Trigonal V4C2AsP from first principles

This crystal was built from V2CAs (P63/mmc) by making a 2 + 2 superlattice of As and P (0001) planes (on the ordered crystal's own axes).

How was it computed?
VASP relaxed the cell in r2SCAN, with PBE PAW potentials (C, P, V_sv, As), a 520 eV cutoff, Gaussian smearing of 0.1 eV. A copy was also relaxed with PBEsol (VASP) and the machine-learned potential PET-OMAD-S.

Computing times, on virtual CPUs of a shared AMD EPYC server
Method | k-points | One run
r2SCAN (VASP) | 13×13×2 | not given
r2SCAN (GPAW) | 13×13×2 | 4.9 min on 8 CPUs
PBEsol (VASP) | 13×13×2 | not given
MS2 (GPAW) | 13×13×2 | 8.2 min on 8 CPUs
PET-OMAD-S | n/a | under 1 s on 1 CPU
One run is the wall time to compute the 16-atom cell from scratch, at fixed geometry with those k-points, plus any analysis of its bands, orbitals and charges, which differs between methods.

The formation energy's elemental references include diamond-cubic C and orthorhombic P. The density of states is a broadened average over interpolated bands, and can be 20% or more from the value at the Fermi level itself.

Where are the atoms?
data_V4C2AsP
_symmetry_space_group_name_H-M 'P-3m1'
_symmetry_Int_Tables_number 164
_cell_length_a 3.088
_cell_length_b 3.088
_cell_length_c 22.113
_cell_angle_alpha 90
_cell_angle_beta 90
_cell_angle_gamma 120
loop_
_atom_site_label
_atom_site_fract_x
_atom_site_fract_y
_atom_site_fract_z
C1 0 0 0
C2 0 0 0.5
C3 0 0 0.2442
V1 0.6667 0.3333 0.0479
V2 0.3333 0.6667 0.4528
V3 0.6667 0.3333 0.1952
V4 0.3333 0.6667 0.2904
P1 0.3333 0.6667 0.1219
As1 0.6667 0.3333 0.3718

What does the calculation predict?
Property | r2SCAN | PBEsol | PET-OMAD-S
Formation energy (eV/atom) | −0.731 | −0.714 | −0.716
Volume per atom (Å³) | 11.42 | 11.17 | 11.15
Bulk modulus (GPa) | n/a | n/a | 212
Density of states within 0.4 eV of E_F (states/eV per atom) | 0.49 | 0.52 | n/a

It has no band gap in r2SCAN, and the states at the Fermi level are mainly V d.

What has been measured?
A sample of this composition has been made, with a cell that fits P63/mmc (Rackl, 2020).

What is known of its stability?
At 0 K, PET-OMAD-S finds no imaginary vibration in a supercell of 64 atoms.